Computed properties of TiMoN2 (P-6)

The starting structure is that of TaN (P-62m), with Ta replaced by equal parts of Ti and Mo in one ordered arrangement.

Method
PBEsol: plane-wave DFT (VASP), gave the structure
PET-OMAD-S: machine-learned potential, relaxed for itself

Computing times, on virtual CPUs of a shared server
Method | k-points | One run
PBEsol (VASP) | 8×8×6 | not given
rSCAN (Quantum ESPRESSO) | 8×8×6 | 15 min on 8 CPUs
PET-OMAD-S | n/a | under 1 s on 1 CPU
One run is the wall time to compute the 12-atom cell from scratch, at fixed geometry with those k-points, plus any analysis of its bands, orbitals and charges, which differs between methods.

The density of states is a broadened average over interpolated bands, and can be 20% or more from the value at the Fermi level itself.

Structure
The crystal is hexagonal (P-6). Its primitive cell in POSCAR format:
TiMoN2
1.0
5.0596 0 0
-2.5298 4.3817 0
0 0 5.5297
N Ti Mo
6 3 3
Direct
0.3886 0 0.7488
0.6114 0.6114 0.7488
0 0.3886 0.7488
0.3886 0 0.2512
0.6114 0.6114 0.2512
0 0.3886 0.2512
0.6667 0.3333 0
0.3333 0.6667 0.5
0.6667 0.3333 0.5
0 0 0.7473
0.3333 0.6667 0
0 0 0.2527

Properties
Property | PBEsol | PET-OMAD-S
Formation energy (eV/atom) | −1.273 | −1.220
Volume per atom (Å³) | 10.22 | 10.25
Bulk modulus (GPa) | n/a | 275
Density of states within 0.4 eV of E_F (states/eV per atom) | 0.18 | n/a

It has no band gap in PBEsol, and the states at the Fermi level are mainly Mo d and Ti d.

Stability
At 0 K, PET-OMAD-S finds no imaginary vibration in a supercell of 48 atoms.